Relaxed structures: GeSiO4

One point defect at a time was put into GeSiO4: O vacancy (site 2 of 4); Si vacancy; F interstitial. The perfect cell has 24 atoms. Its lattice was held, and the atoms relaxed.

A neutral F interstitial in GeSiO4 (P21), 24-atom cell, spin-polarized, relaxed in PBEsol (GPAW):
25
Lattice="4.9754 5.0117 -0.0097 4.9754 -5.0117 -0.0097 -4.9619 0 -7.0098" pbc="T T T"
O 2.331 -1.951 -6.836
O -2.597 -1.902 -6.691
Si -2.835 1.523 -6.336
Si 2.124 1.593 -6.146
O 0.541 -3.686 -5.998
O 0.536 1.391 -5.826
O -2.036 1.208 -4.956
O 2.96 1.365 -4.748
Ge 4.658 0.958 -4.52
Ge -0.398 0.921 -4.368
O -0.071 -0.815 -4.177
O 4.788 -0.79 -4.2
O 0.716 1.828 -3.127
O 5.184 1.662 -2.988
Ge 0.371 -1.612 -2.666
Ge 5.415 -1.434 -2.687
F 3.801 -3.827 -2.65
O 7.081 -0.995 -2.364
O 2.078 -1.335 -2.346
O 4.461 -1.223 -1.233
O 4.477 3.821 -1.2
Si 2.85 -0.999 -0.947
Si 7.867 -0.892 -0.918
O 2.59 0.563 -0.56
O 7.636 0.581 -0.283
